Relaxed structures: Hf3Si2

In Hf3Si2, one Hf atom in 24 (4-fold site) was replaced by Lu, Pt or Au. All runs used one cell of 40 atoms, in which the atoms and the lattice relaxed.

Hf3Si2 (P4/mbm), relaxed in HSEsol:
{"group": "P4/mbm", "cell": {"a": 6.967, "c": 3.643}, "sites": [["Hf", "2a", 0, 0, 0], ["Hf", "4h", 0.1729, 0.3271, 0.5], ["Si", "4g", 0.1242, 0.6242, 0]]}

Lu substituting for Hf (4-fold site) in Hf3Si2 (P4/mbm), 1 in 24, relaxed in r2SCAN:
{"group": "I4/m", "cell": {"a": 9.929, "c": 14.644}, "sites": [["Hf", "2b", 0, 0, 0.5], ["Hf", "4c", 0, 0.5, 0], ["Hf", "4d", 0, 0.5, 0.25], ["Hf", "4e", 0, 0, 0.2508], ["Hf", "16i", 0.0765, 0.2495, 0.3748], ["Hf", "16i", 0.0775, 0.2528, 0.1251], ["Lu", "2a", 0, 0, 0], ["Si", "8h", 0.1254, 0.7511, 0.5], ["Si", "8h", 0.1283, 0.7468, 0], ["Si", "16i", 0.1262, 0.7504, 0.2497]]}

Lu substituting for Hf (4-fold site) in Hf3Si2 (P4/mbm), 1 in 24, relaxed in PBEsol:
{"group": "I4/m", "cell": {"a": 9.885, "c": 14.465}, "sites": [["Hf", "2b", 0, 0, 0.5], ["Hf", "4c", 0, 0.5, 0], ["Hf", "4d", 0, 0.5, 0.25], ["Hf", "4e", 0, 0, 0.2504], ["Hf", "16i", 0.0759, 0.2495, 0.3747], ["Hf", "16i", 0.0769, 0.2529, 0.125], ["Lu", "2a", 0, 0, 0], ["Si", "8h", 0.1253, 0.7512, 0.5], ["Si", "8h", 0.1281, 0.7469, 0], ["Si", "16i", 0.1261, 0.7504, 0.2495]]}

Lu substituting for Hf (4-fold site) in Hf3Si2 (P4/mbm), 1 in 24, relaxed in HSE06:
{"group": "I4/m", "cell": {"a": 9.94, "c": 14.729}, "sites": [["Hf", "2b", 0, 0, 0.5], ["Hf", "4c", 0, 0.5, 0], ["Hf", "4d", 0, 0.5, 0.25], ["Hf", "4e", 0, 0, 0.2513], ["Hf", "16i", 0.0773, 0.2496, 0.3749], ["Hf", "16i", 0.0781, 0.2529, 0.1252], ["Lu", "2a", 0, 0, 0], ["Si", "8h", 0.1248, 0.7511, 0.5], ["Si", "8h", 0.1279, 0.7466, 0], ["Si", "16i", 0.1256, 0.7504, 0.2498]]}

Lu substituting for Hf (4-fold site) in Hf3Si2 (P4/mbm), 1 in 24, relaxed in HSEsol:
{"group": "I4/m", "cell": {"a": 9.881, "c": 14.579}, "sites": [["Hf", "2b", 0, 0, 0.5], ["Hf", "4c", 0, 0.5, 0], ["Hf", "4d", 0, 0.5, 0.25], ["Hf", "4e", 0, 0, 0.2513], ["Hf", "16i", 0.0769, 0.2496, 0.3749], ["Hf", "16i", 0.0777, 0.2529, 0.1251], ["Lu", "2a", 0, 0, 0], ["Si", "8h", 0.125, 0.7512, 0.5], ["Si", "8h", 0.1281, 0.7465, 0], ["Si", "16i", 0.1258, 0.7505, 0.2498]]}

Pt substituting for Hf (4-fold site) in Hf3Si2 (P4/mbm), 1 in 24, relaxed in r2SCAN:
{"group": "I4/m", "cell": {"a": 9.82, "c": 14.706}, "sites": [["Hf", "2b", 0, 0, 0.5], ["Hf", "4c", 0, 0.5, 0], ["Hf", "4d", 0, 0.5, 0.25], ["Hf", "4e", 0, 0, 0.2555], ["Hf", "16i", 0.0753, 0.2465, 0.1257], ["Hf", "16i", 0.0777, 0.2514, 0.3756], ["Pt", "2a", 0, 0, 0], ["Si", "8h", 0.1243, 0.7522, 0], ["Si", "8h", 0.1281, 0.7483, 0.5], ["Si", "16i", 0.126, 0.7495, 0.2508]]}

Pt substituting for Hf (4-fold site) in Hf3Si2 (P4/mbm), 1 in 24, relaxed in PBEsol:
{"group": "I4/m", "cell": {"a": 9.779, "c": 14.537}, "sites": [["Hf", "2b", 0, 0, 0.5], ["Hf", "4c", 0, 0.5, 0], ["Hf", "4d", 0, 0.5, 0.25], ["Hf", "4e", 0, 0, 0.2546], ["Hf", "16i", 0.0752, 0.2466, 0.1256], ["Hf", "16i", 0.0771, 0.2512, 0.3755], ["Pt", "2a", 0, 0, 0], ["Si", "8h", 0.1241, 0.7524, 0], ["Si", "8h", 0.1279, 0.7484, 0.5], ["Si", "16i", 0.1259, 0.7494, 0.2508]]}

Pt substituting for Hf (4-fold site) in Hf3Si2 (P4/mbm), 1 in 24, relaxed in HSE06:
{"group": "I4/m", "cell": {"a": 9.83, "c": 14.766}, "sites": [["Hf", "2b", 0, 0, 0.5], ["Hf", "4c", 0, 0.5, 0], ["Hf", "4d", 0, 0.5, 0.25], ["Hf", "4e", 0, 0, 0.2564], ["Hf", "16i", 0.0753, 0.2463, 0.1256], ["Hf", "16i", 0.0784, 0.2514, 0.3757], ["Pt", "2a", 0, 0, 0], ["Si", "8h", 0.1238, 0.7522, 0], ["Si", "8h", 0.1277, 0.7481, 0.5], ["Si", "16i", 0.1255, 0.7496, 0.2508]]}

Pt substituting for Hf (4-fold site) in Hf3Si2 (P4/mbm), 1 in 24, relaxed in HSEsol:
{"group": "I4/m", "cell": {"a": 9.768, "c": 14.635}, "sites": [["Hf", "2b", 0, 0, 0.5], ["Hf", "4c", 0, 0.5, 0], ["Hf", "4d", 0, 0.5, 0.25], ["Hf", "4e", 0, 0, 0.256], ["Hf", "16i", 0.0753, 0.2463, 0.1257], ["Hf", "16i", 0.0781, 0.2514, 0.3756], ["Pt", "2a", 0, 0, 0], ["Si", "8h", 0.1238, 0.7525, 0], ["Si", "8h", 0.1278, 0.7481, 0.5], ["Si", "16i", 0.1256, 0.7495, 0.2508]]}

Au substituting for Hf (4-fold site) in Hf3Si2 (P4/mbm), 1 in 24, relaxed in r2SCAN:
{"group": "I4/m", "cell": {"a": 9.854, "c": 14.672}, "sites": [["Au", "2a", 0, 0, 0], ["Hf", "2b", 0, 0, 0.5], ["Hf", "4c", 0, 0.5, 0], ["Hf", "4d", 0, 0.5, 0.25], ["Hf", "4e", 0, 0, 0.2545], ["Hf", "16i", 0.0761, 0.2477, 0.125], ["Hf", "16i", 0.0768, 0.2503, 0.3751], ["Si", "8h", 0.1273, 0.7462, 0], ["Si", "8h", 0.1274, 0.7492, 0.5], ["Si", "16i", 0.1261, 0.7497, 0.2501]]}

Au substituting for Hf (4-fold site) in Hf3Si2 (P4/mbm), 1 in 24, relaxed in PBEsol:
{"group": "I4/m", "cell": {"a": 9.813, "c": 14.497}, "sites": [["Au", "2a", 0, 0, 0], ["Hf", "2b", 0, 0, 0.5], ["Hf", "4c", 0, 0.5, 0], ["Hf", "4d", 0, 0.5, 0.25], ["Hf", "4e", 0, 0, 0.2538], ["Hf", "16i", 0.076, 0.2479, 0.1251], ["Hf", "16i", 0.0762, 0.2502, 0.375], ["Si", "8h", 0.127, 0.7466, 0], ["Si", "8h", 0.1271, 0.7493, 0.5], ["Si", "16i", 0.126, 0.7496, 0.2501]]}

Au substituting for Hf (4-fold site) in Hf3Si2 (P4/mbm), 1 in 24, relaxed in HSE06:
{"group": "I4/m", "cell": {"a": 9.863, "c": 14.736}, "sites": [["Au", "2a", 0, 0, 0], ["Hf", "2b", 0, 0, 0.5], ["Hf", "4c", 0, 0.5, 0], ["Hf", "4d", 0, 0.5, 0.25], ["Hf", "4e", 0, 0, 0.2553], ["Hf", "16i", 0.0762, 0.2475, 0.1249], ["Hf", "16i", 0.0774, 0.2503, 0.3752], ["Si", "8h", 0.127, 0.7492, 0.5], ["Si", "8h", 0.1271, 0.7458, 0], ["Si", "16i", 0.1256, 0.7497, 0.2501]]}

Au substituting for Hf (4-fold site) in Hf3Si2 (P4/mbm), 1 in 24, relaxed in HSEsol:
{"group": "I4/m", "cell": {"a": 9.801, "c": 14.604}, "sites": [["Au", "2a", 0, 0, 0], ["Hf", "2b", 0, 0, 0.5], ["Hf", "4c", 0, 0.5, 0], ["Hf", "4d", 0, 0.5, 0.25], ["Hf", "4e", 0, 0, 0.2549], ["Hf", "16i", 0.0761, 0.2475, 0.125], ["Hf", "16i", 0.0772, 0.2503, 0.3752], ["Si", "8h", 0.127, 0.7461, 0], ["Si", "8h", 0.1271, 0.7492, 0.5], ["Si", "16i", 0.1257, 0.7497, 0.2501]]}
